Relaxed structures: CaWO4

The amount of Se in CaWO4 was varied, by putting it in place of one W atom in cells of 60 and 24 atoms. In each cell the atoms and the lattice relaxed.

Se substituting for W in CaWO4 (I41/a), 10% Se, relaxed in HSE06:
{"group": "I-4", "cell": {"a": 11.73, "c": 11.428}, "sites": [["Ca", "2a", 0, 0, 0], ["Ca", "2d", 0, 0.5, 0.75], ["Ca", "8g", 0.0979, 0.3012, 0.4999], ["Ca", "8g", 0.0983, 0.7987, 0.2523], ["O", "8g", 0.0071, 0.6335, 0.9158], ["O", "8g", 0.0082, 0.1331, 0.8356], ["O", "8g", 0.0345, 0.6915, 0.6664], ["O", "8g", 0.0351, 0.1938, 0.0862], ["O", "8g", 0.0595, 0.6009, 0.1708], ["O", "8g", 0.065, 0.109, 0.5853], ["O", "8g", 0.0919, 0.1673, 0.3348], ["O", "8g", 0.0928, 0.6732, 0.4206], ["O", "8g", 0.2081, 0.733, 0.8362], ["O", "8g", 0.2098, 0.2296, 0.913], ["Se", "2c", 0, 0.5, 0.25], ["W", "2b", 0, 0, 0.5], ["W", "8g", 0.1004, 0.8003, 0.751], ["W", "8g", 0.1029, 0.2993, 0.9982]]}

Se substituting for W in CaWO4 (I41/a), 10% Se, relaxed in PBEsol:
{"group": "I-4", "cell": {"a": 11.645, "c": 11.282}, "sites": [["Ca", "2a", 0, 0, 0], ["Ca", "2d", 0, 0.5, 0.75], ["Ca", "8g", 0.0979, 0.3011, 0.4998], ["Ca", "8g", 0.0984, 0.7991, 0.2524], ["O", "8g", 0.0094, 0.6342, 0.9142], ["O", "8g", 0.011, 0.1339, 0.8376], ["O", "8g", 0.0353, 0.6891, 0.6647], ["O", "8g", 0.036, 0.1912, 0.0882], ["O", "8g", 0.0589, 0.6038, 0.1687], ["O", "8g", 0.0644, 0.1114, 0.5871], ["O", "8g", 0.0896, 0.1663, 0.3367], ["O", "8g", 0.0907, 0.6732, 0.4193], ["O", "8g", 0.2105, 0.7334, 0.838], ["O", "8g", 0.2125, 0.2298, 0.9112], ["Se", "2c", 0, 0.5, 0.25], ["W", "2b", 0, 0, 0.5], ["W", "8g", 0.1004, 0.8004, 0.7513], ["W", "8g", 0.1032, 0.299, 0.998]]}

Se substituting for W in CaWO4 (I41/a), 10% Se, relaxed in r2SCAN:
{"group": "I-4", "cell": {"a": 11.688, "c": 11.366}, "sites": [["Ca", "2a", 0, 0, 0], ["Ca", "2d", 0, 0.5, 0.75], ["Ca", "8g", 0.0981, 0.3012, 0.4998], ["Ca", "8g", 0.0984, 0.7989, 0.2523], ["O", "8g", 0.0085, 0.634, 0.9151], ["O", "8g", 0.01, 0.1336, 0.8365], ["O", "8g", 0.0348, 0.69, 0.6655], ["O", "8g", 0.0355, 0.1922, 0.0872], ["O", "8g", 0.0592, 0.6023, 0.1699], ["O", "8g", 0.0646, 0.1105, 0.5861], ["O", "8g", 0.0906, 0.1667, 0.3358], ["O", "8g", 0.0916, 0.6732, 0.42], ["O", "8g", 0.2095, 0.7333, 0.837], ["O", "8g", 0.2114, 0.2296, 0.9122], ["Se", "2c", 0, 0.5, 0.25], ["W", "2b", 0, 0, 0.5], ["W", "8g", 0.1003, 0.8004, 0.7511], ["W", "8g", 0.103, 0.299, 0.9982]]}

Se substituting for W in CaWO4 (I41/a), 25% Se, relaxed in HSE06:
24
Lattice="-2.6089 -2.6108 -5.7341 2.6089 2.6108 -5.7341 5.2209 -5.2247 0" pbc="T T T"
O 3.879 -4.45 -9.595
O 1.458 -0.751 -9.485
Ca 0.001 -2.612 -8.558
Se 2.61 -0.001 -8.581
O 3.362 -1.151 -7.676
O 1.858 1.15 -7.676
O 3.386 -6.494 -7.644
O 1.836 -3.954 -7.644
O 4.463 -3.941 -6.735
O 0.75 -1.315 -6.645
W 5.217 -5.217 -5.737
Ca -2.575 -2.601 -5.734
Ca 2.577 -2.622 -5.734
W 5.223 -0.009 -5.737
O 3.907 -5.961 -4.803
O 1.316 -4.487 -4.803
O 3.939 -0.772 -4.757
O 1.28 0.77 -4.757
O 3.952 -3.387 -3.861
O 1.153 -1.862 -3.751
Ca 2.611 -5.224 -2.91
W 5.22 -2.613 -2.885
O 3.368 -3.896 -1.001
O 1.86 -1.297 -0.911

Se substituting for W in CaWO4 (I41/a), 25% Se, relaxed in PBEsol:
24
Lattice="-2.5882 -2.593 -5.6637 2.5882 2.593 -5.6637 5.1855 -5.1951 0" pbc="T T T"
O 3.857 -4.397 -9.5
O 1.437 -0.779 -9.387
Ca 0.002 -2.595 -8.452
Se 2.59 -0.002 -8.472
O 3.372 -1.154 -7.554
O 1.809 1.15 -7.554
O 3.394 -6.46 -7.531
O 1.796 -3.926 -7.531
O 4.403 -3.909 -6.674
O 0.767 -1.319 -6.577
W 5.181 -5.185 -5.671
Ca -2.556 -2.582 -5.663
Ca 2.561 -2.608 -5.663
O 3.871 -5.948 -4.73
O 1.319 -4.437 -4.73
O 3.902 -0.794 -4.681
O 1.279 0.79 -4.681
O 3.921 -3.396 -3.836
O 1.156 -1.819 -3.724
Ca 2.595 -5.193 -2.877
W 5.183 -2.6 -2.848
O 3.375 -3.884 -1.01
O 1.825 -1.278 -0.913
W 2.597 -2.607 -0.007

Se substituting for W in CaWO4 (I41/a), 25% Se, relaxed in r2SCAN:
24
Lattice="-2.6013 -2.6018 -5.7042 2.6013 2.6018 -5.7042 5.2036 -5.2046 0" pbc="T T T"
O 3.869 -4.415 -9.556
O 1.448 -0.763 -9.446
Ca 0 -2.602 -8.515
Se 2.602 0 -8.537
O 3.391 -6.473 -7.595
O 1.814 -3.936 -7.595
O 3.366 -1.153 -7.627
O 1.837 1.152 -7.627
O 4.432 -3.918 -6.708
O 0.759 -1.315 -6.617
W 5.197 -5.196 -5.705
Ca -2.571 -2.596 -5.704
Ca 2.572 -2.608 -5.704
W 5.209 -0.009 -5.705
O 3.885 -5.954 -4.771
O 1.319 -4.455 -4.771
O 3.922 -0.783 -4.723
O 1.281 0.782 -4.723
O 3.936 -3.392 -3.851
O 1.154 -1.839 -3.741
Ca 2.602 -5.204 -2.893
W 5.203 -2.603 -2.87
O 3.373 -3.889 -1.003
O 1.843 -1.287 -0.913
